Relaxed structures: TlBiSeTe

One point defect at a time was put into TlBiSeTe: Te-on-Tl antisite; Bi vacancy. The perfect cell has 28 atoms. Its lattice was held, and the atoms relaxed.

A neutral Te-on-Tl antisite in TlBiSeTe (R3m), 28-atom cell, relaxed in PBEsol (VASP):
28
Lattice="4.3684 5.0441 7.5598 -2.1842 6.3052 -7.5598 -6.5525 1.261 7.5598" pbc="T T T"
Te -2.234 6.329 -1.655
Bi -0.124 7.512 0.042
Bi 0.043 0.066 0.099
Bi -2.198 3.727 0.115
Bi -4.397 7.584 0.134
Se -4.371 4.947 1.63
Se -2.184 1.257 1.73
Se -0.067 5.047 1.719
Se -6.601 8.854 1.743
Se -2.19 8.847 1.766
Se 2.565 9.023 2.001
Tl -4.387 2.491 3.611
Tl 0.006 2.546 3.616
Tl -2.251 6.296 3.615
Tl 2.193 6.3 3.58
Tl -4.392 10.084 3.622
Tl 0.028 10.074 3.568
Te -6.526 6.288 3.707
Te -6.526 3.786 5.793
Te -4.536 7.497 5.752
Te 0.001 7.528 5.804
Te -2.202 3.769 5.883
Te 2.193 3.79 5.882
Te -2.147 11.34 5.866
Bi -4.414 5 7.68
Bi -0.006 5.037 7.67
Bi -2.11 8.825 7.687
Se -2.2 6.292 9.257

A neutral Bi vacancy in TlBiSeTe (R3m), 28-atom cell, relaxed in PBEsol (VASP):
{"group": "R3", "cell": {"a": 11.558, "c": 22.679}, "sites": [["Bi", "9b", 0.0501, 0.2447, 0.6627], ["Bi", "9b", 0.141, 0.7201, 0.9954], ["Se", "3a", 0, 0, 0.2576], ["Se", "9b", 0.0502, 0.2557, 0.9191], ["Se", "9b", 0.1363, 0.71, 0.2556], ["Te", "3a", 0, 0, 0.742], ["Te", "9b", 0.0462, 0.2382, 0.4096], ["Te", "9b", 0.1459, 0.7174, 0.7425], ["Tl", "3a", 0, 0, 0.5092], ["Tl", "9b", 0.0505, 0.2356, 0.174], ["Tl", "9b", 0.1381, 0.7028, 0.5066]]}
